Relaxed structures: Mg3Sc4Cu

In Mg3Sc4Cu, one Mg atom in 12 (13-fold site) was replaced by Li or Cd. All runs used one cell of 32 atoms, in which the atoms and the lattice relaxed.

Mg3Sc4Cu (P4/mmm), relaxed in r2SCAN:
{"group": "P4/mmm", "cell": {"a": 3.267, "c": 16.395}, "sites": [["Cu", "1d", 0.5, 0.5, 0.5], ["Mg", "1c", 0.5, 0.5, 0], ["Mg", "2h", 0.5, 0.5, 0.2684], ["Sc", "2g", 0, 0, 0.1353], ["Sc", "2g", 0, 0, 0.4058]]}

Mg3Sc4Cu (P4/mmm), relaxed in PBEsol:
{"group": "P4/mmm", "cell": {"a": 3.248, "c": 16.144}, "sites": [["Cu", "1d", 0.5, 0.5, 0.5], ["Mg", "1c", 0.5, 0.5, 0], ["Mg", "2h", 0.5, 0.5, 0.2677], ["Sc", "2g", 0, 0, 0.1348], ["Sc", "2g", 0, 0, 0.4052]]}

Mg3Sc4Cu (P4/mmm), relaxed in r2SCAN+D3(BJ):
{"group": "P4/mmm", "cell": {"a": 3.247, "c": 16.223}, "sites": [["Cu", "1d", 0.5, 0.5, 0.5], ["Mg", "1c", 0.5, 0.5, 0], ["Mg", "2h", 0.5, 0.5, 0.2682], ["Sc", "2g", 0, 0, 0.1353], ["Sc", "2g", 0, 0, 0.4051]]}

Li substituting for Mg (13-fold site) in Mg3Sc4Cu (P4/mmm), 1 in 12, relaxed in r2SCAN:
{"group": "I4mm", "cell": {"a": 6.544, "c": 32.566}, "sites": [["Cu", "2a", 0, 0, 0.4999], ["Cu", "2a", 0, 0, 0.9987], ["Cu", "4b", 0, 0.5, 0.4995], ["Li", "2a", 0, 0, 0.3836], ["Mg", "2a", 0, 0, 0.1162], ["Mg", "2a", 0, 0, 0.2506], ["Mg", "2a", 0, 0, 0.6159], ["Mg", "2a", 0, 0, 0.7505], ["Mg", "2a", 0, 0, 0.8843], ["Mg", "4b", 0, 0.5, 0.116], ["Mg", "4b", 0, 0.5, 0.2504], ["Mg", "4b", 0, 0.5, 0.3841], ["Sc", "8c", 0.249, 0.249, 0.4523], ["Sc", "8c", 0.2495, 0.2495, 0.047], ["Sc", "8c", 0.2496, 0.2496, 0.3179], ["Sc", "8c", 0.2499, 0.2499, 0.6829]]}

Li substituting for Mg (13-fold site) in Mg3Sc4Cu (P4/mmm), 1 in 12, relaxed in PBEsol:
{"group": "I4mm", "cell": {"a": 6.523, "c": 31.843}, "sites": [["Cu", "2a", 0, 0, 0.0001], ["Cu", "2a", 0, 0, 0.4985], ["Cu", "4b", 0, 0.5, 0.4993], ["Li", "2a", 0, 0, 0.8832], ["Mg", "2a", 0, 0, 0.1163], ["Mg", "2a", 0, 0, 0.2508], ["Mg", "2a", 0, 0, 0.3838], ["Mg", "2a", 0, 0, 0.6166], ["Mg", "2a", 0, 0, 0.7508], ["Mg", "4b", 0, 0.5, 0.1164], ["Mg", "4b", 0, 0.5, 0.2506], ["Mg", "4b", 0, 0.5, 0.3836], ["Sc", "8c", 0.2487, 0.2487, 0.9515], ["Sc", "8c", 0.2491, 0.2491, 0.818], ["Sc", "8c", 0.2495, 0.2495, 0.5473], ["Sc", "8c", 0.2499, 0.2499, 0.1832]]}

Li substituting for Mg (13-fold site) in Mg3Sc4Cu (P4/mmm), 1 in 12, relaxed in r2SCAN+D3(BJ):
{"group": "I4mm", "cell": {"a": 6.523, "c": 31.973}, "sites": [["Cu", "2a", 0, 0, 0.5001], ["Cu", "2a", 0, 0, 0.9984], ["Cu", "4b", 0, 0.5, 0.4993], ["Li", "2a", 0, 0, 0.3834], ["Mg", "2a", 0, 0, 0.1164], ["Mg", "2a", 0, 0, 0.2508], ["Mg", "2a", 0, 0, 0.616], ["Mg", "2a", 0, 0, 0.7508], ["Mg", "2a", 0, 0, 0.8841], ["Mg", "4b", 0, 0.5, 0.1162], ["Mg", "4b", 0, 0.5, 0.2506], ["Mg", "4b", 0, 0.5, 0.3839], ["Sc", "8c", 0.2484, 0.2484, 0.4515], ["Sc", "8c", 0.2491, 0.2491, 0.3182], ["Sc", "8c", 0.2493, 0.2493, 0.0474], ["Sc", "8c", 0.2499, 0.2499, 0.6829]]}

Cd substituting for Mg (13-fold site) in Mg3Sc4Cu (P4/mmm), 1 in 12, relaxed in r2SCAN:
{"group": "I4mm", "cell": {"a": 6.542, "c": 32.487}, "sites": [["Cd", "2a", 0, 0, 0.884], ["Cu", "2a", 0, 0, 0.0013], ["Cu", "2a", 0, 0, 0.4982], ["Cu", "4b", 0, 0.5, 0.4981], ["Mg", "2a", 0, 0, 0.1154], ["Mg", "2a", 0, 0, 0.2513], ["Mg", "2a", 0, 0, 0.3842], ["Mg", "2a", 0, 0, 0.616], ["Mg", "2a", 0, 0, 0.7505], ["Mg", "4b", 0, 0.5, 0.1158], ["Mg", "4b", 0, 0.5, 0.2511], ["Mg", "4b", 0, 0.5, 0.3845], ["Sc", "8c", 0.248, 0.248, 0.8195], ["Sc", "8c", 0.2482, 0.2482, 0.9513], ["Sc", "8c", 0.249, 0.249, 0.5465], ["Sc", "8c", 0.2493, 0.2493, 0.1828]]}

Cd substituting for Mg (13-fold site) in Mg3Sc4Cu (P4/mmm), 1 in 12, relaxed in PBEsol:
{"group": "I4mm", "cell": {"a": 6.504, "c": 31.957}, "sites": [["Cd", "2a", 0, 0, 0.3837], ["Cu", "2a", 0, 0, 0.5013], ["Cu", "2a", 0, 0, 0.9981], ["Cu", "4b", 0, 0.5, 0.4982], ["Mg", "2a", 0, 0, 0.1164], ["Mg", "2a", 0, 0, 0.2503], ["Mg", "2a", 0, 0, 0.6157], ["Mg", "2a", 0, 0, 0.7514], ["Mg", "2a", 0, 0, 0.8839], ["Mg", "4b", 0, 0.5, 0.1161], ["Mg", "4b", 0, 0.5, 0.2511], ["Mg", "4b", 0, 0.5, 0.3842], ["Sc", "8c", 0.248, 0.248, 0.3192], ["Sc", "8c", 0.2482, 0.2482, 0.4509], ["Sc", "8c", 0.249, 0.249, 0.0468], ["Sc", "8c", 0.2491, 0.2491, 0.683]]}

Cd substituting for Mg (13-fold site) in Mg3Sc4Cu (P4/mmm), 1 in 12, relaxed in r2SCAN+D3(BJ):
{"group": "I4mm", "cell": {"a": 6.5, "c": 32.15}, "sites": [["Cd", "2a", 0, 0, 0.384], ["Cu", "2a", 0, 0, 0.5014], ["Cu", "2a", 0, 0, 0.9981], ["Cu", "4b", 0, 0.5, 0.4982], ["Mg", "2a", 0, 0, 0.1161], ["Mg", "2a", 0, 0, 0.2504], ["Mg", "2a", 0, 0, 0.6154], ["Mg", "2a", 0, 0, 0.7513], ["Mg", "2a", 0, 0, 0.8842], ["Mg", "4b", 0, 0.5, 0.1159], ["Mg", "4b", 0, 0.5, 0.2511], ["Mg", "4b", 0, 0.5, 0.3844], ["Sc", "8c", 0.2481, 0.2481, 0.3194], ["Sc", "8c", 0.2482, 0.2482, 0.451], ["Sc", "8c", 0.249, 0.249, 0.0468], ["Sc", "8c", 0.2492, 0.2492, 0.6828]]}
